Crystal record: LiAu2 (Cmmm)

This crystal was built from LaAu2 (Imma) by replacing La by Li.

Method
We optimised the atoms and lattice with plane-wave PBEsol in VASP, keeping the symmetry. For comparison we relaxed it with the machine-learned potential SevenNet-l3i5 and TPSS (VASP).

Computing times, on virtual CPUs of a shared server
Method | k-points | One run
PBEsol (VASP) | 9×9×9 | 2.2 min on 1 CPU
TPSS (VASP) | 9×9×9 | 4.1 min on 8 CPUs
SevenNet-l3i5 | n/a | under 1 s on 1 CPU
One run is the wall time to compute the 6-atom cell from scratch, at fixed geometry with those k-points, plus any analysis of its bands, orbitals and charges, which differs between methods.

The cell's proportions changed by 38% as it relaxed. A machine-learned potential finds that this structure, once disturbed, distorts and gains at least 79 meV per atom. The density of states is a broadened average over interpolated bands, and can be 20% or more from the value at the Fermi level itself.

Properties
Method | Formation energy (eV/atom) | Volume per atom (Å³) | Density of states within 0.4 eV of E_F (states/eV per atom)
PBEsol | −0.297 | 16.96 | 0.25
SevenNet-l3i5 | −0.340 | 18.25 | n/a
TPSS | n/a | 17.38 | 0.25

It has no band gap in PBEsol, and the states at the Fermi level are mainly Au d and Au p. In GPAW, PBEsol gives a volume per atom of 17.30 Å³.

Stability
At 0 K, PBEsol finds it unstable, with imaginary vibration at the zone centre (down to 33i cm⁻¹).

Structure
data_LiAu2
_symmetry_space_group_name_H-M 'Cmmm'
_symmetry_Int_Tables_number 65
_cell_length_a 4.781
_cell_length_b 7.807
_cell_length_c 2.727
_cell_angle_alpha 90
_cell_angle_beta 90
_cell_angle_gamma 90
loop_
_atom_site_label
_atom_site_fract_x
_atom_site_fract_y
_atom_site_fract_z
Li1 0 0.5 0.5
Au1 0 0.1726 0